Relaxed structures: CrIr2Zn

One point defect at a time was put into CrIr2Zn: Zn-on-Cr antisite; H interstitial. The perfect cell has 32 atoms. Its lattice was held, and the atoms relaxed.

A neutral Zn-on-Cr antisite in CrIr2Zn (P4/mmm), 32-atom cell, relaxed in r2SCAN:
{"group": "I4/mmm", "cell": {"a": 7.742, "c": 14.181}, "sites": [["Cr", "2b", 0, 0, 0.5], ["Cr", "4c", 0, 0.5, 0], ["Cr", "8h", 0.2432, 0.2432, 0.5], ["Ir", "16n", 0, 0.2486, 0.3813], ["Ir", "16n", 0, 0.2523, 0.1188], ["Zn", "2a", 0, 0, 0], ["Zn", "4d", 0, 0.5, 0.25], ["Zn", "4e", 0, 0, 0.2481], ["Zn", "8f", 0.25, 0.25, 0.25]]}

A neutral Zn-on-Cr antisite in CrIr2Zn (P4/mmm), 32-atom cell, relaxed in PBEsol:
{"group": "I4/mmm", "cell": {"a": 7.697, "c": 14.188}, "sites": [["Cr", "2b", 0, 0, 0.5], ["Cr", "4c", 0, 0.5, 0], ["Cr", "8h", 0.2436, 0.2436, 0.5], ["Ir", "16n", 0, 0.2488, 0.3814], ["Ir", "16n", 0, 0.2521, 0.119], ["Zn", "2a", 0, 0, 0], ["Zn", "4d", 0, 0.5, 0.25], ["Zn", "4e", 0, 0, 0.2485], ["Zn", "8f", 0.25, 0.25, 0.25]]}

A neutral H interstitial in CrIr2Zn (P4/mmm), 32-atom cell, relaxed in r2SCAN:
{"group": "I4/mmm", "cell": {"a": 7.742, "c": 14.181}, "sites": [["Cr", "8i", 0, 0.2508, 0], ["Cr", "8j", 0, 0.2579, 0.5], ["H", "2b", 0, 0, 0.5], ["Ir", "4e", 0, 0, 0.1185], ["Ir", "4e", 0, 0, 0.3752], ["Ir", "8g", 0, 0.5, 0.1194], ["Ir", "16m", 0.2495, 0.2495, 0.1185], ["Zn", "16n", 0, 0.2506, 0.2495]]}

A neutral H interstitial in CrIr2Zn (P4/mmm), 32-atom cell, relaxed in PBEsol:
{"group": "I4/mmm", "cell": {"a": 7.697, "c": 14.188}, "sites": [["Cr", "8i", 0, 0.2496, 0], ["Cr", "8j", 0, 0.2569, 0.5], ["H", "2b", 0, 0, 0.5], ["Ir", "4e", 0, 0, 0.1189], ["Ir", "4e", 0, 0, 0.375], ["Ir", "8g", 0, 0.5, 0.1188], ["Ir", "16m", 0.2495, 0.2495, 0.1185], ["Zn", "16n", 0, 0.2512, 0.2495]]}
